CrPd5P (P4/mmm)

The starting structure is a calculated one from the Open Quantum Materials Database.

PBEsol: plane-wave DFT (VASP), gave the structure
MACE-MPA-0: machine-learned potential, relaxed for itself
OFR2: meta-GGA DFT (VASP), at the PBEsol geometry

Computing times, on virtual CPUs of a shared AMD EPYC server
Method | k-points | One run
PBEsol (VASP) | 10×10×6 | not given
OFR2 (VASP) | 10×10×6 | not given
r2SCAN (GPAW) | 10×10×6 | 13 min on 8 CPUs
MACE-MPA-0 | n/a | under 1 s on 1 CPU
PBEsol+DMFT (w2dynamics) | 10×10×6 | not given
One run is the wall time to compute the 7-atom cell from scratch, at fixed geometry with those k-points, plus any analysis of its bands, orbitals and charges, which differs between methods. DMFT's k-points and times are for primitive cells, which can have fewer atoms, and one run covers its bands and all the iterations of its loop.

The formation energy's elemental references include orthorhombic P. The anisotropy is the energy with the spins across an axis, as a mean over such directions, less that with them along it. Here that axis is the crystal's main axis of symmetry. It is the spin-orbit part alone, with no dipolar or shape energy, for a perfectly ordered crystal at 0 K, from the magnetic force theorem on a finer k-mesh than the one listed (in the first method, 17×17×10). In tests on 17 metals, PBEsol gave the measured sign for 16, but came within a factor of two for only 10. OFR2 is an orbital-free form of r2SCAN, made for metals, which takes the density's Laplacian in place of the kinetic energy density. The spins were started parallel, and another order may lie lower.

The crystal is tetragonal (P4/mmm). Its primitive cell in POSCAR format:
CrPd5P
1.0
3.8716 0 0
0 3.8716 0
0 0 6.7547
P Cr Pd
1 1 5
Direct
0.5 0.5 0.5
0 0 0
0.5 0.5 0
0 0.5 0.2919
0 0.5 0.7081
0.5 0 0.2919
0.5 0 0.7081

At 0 K, MACE-MPA-0 finds no imaginary vibration in a supercell of 56 atoms.

Property | Method and value
Formation energy (eV/atom) | PBEsol gives −0.326, MACE-MPA-0 gives −0.281
Spin moment per atom (μB) | PBEsol gives 0.49, OFR2 gives 0.50
Volume per atom (Å³) | PBEsol gives 14.46, MACE-MPA-0 gives 15.26
Magnetocrystalline anisotropy (positive for an easy axis), in meV/atom | PBEsol gives −0.010

It has no band gap in PBEsol, and the states at the Fermi level are mainly Cr d and Pd d. The hybrid HSE06 in the program VASP has no result, as it failed a test of convergence. Dynamical mean-field theory (PBEsol+DMFT in w2dynamics; U = 4.5 eV and J = 0.7 eV on Cr d; U = 5.1 eV and J = 0.7 eV on Pd d; a static U of 2 eV on P p) describes the paramagnet at 600 K. Such results depend on U and J, and some true Mott insulators stay metals. The paramagnet is a bad metal, in which d electrons of Cr scatter too strongly to form quasiparticles, so it has no mass enhancement. It has unscreened d moments of up to 4.2 μB.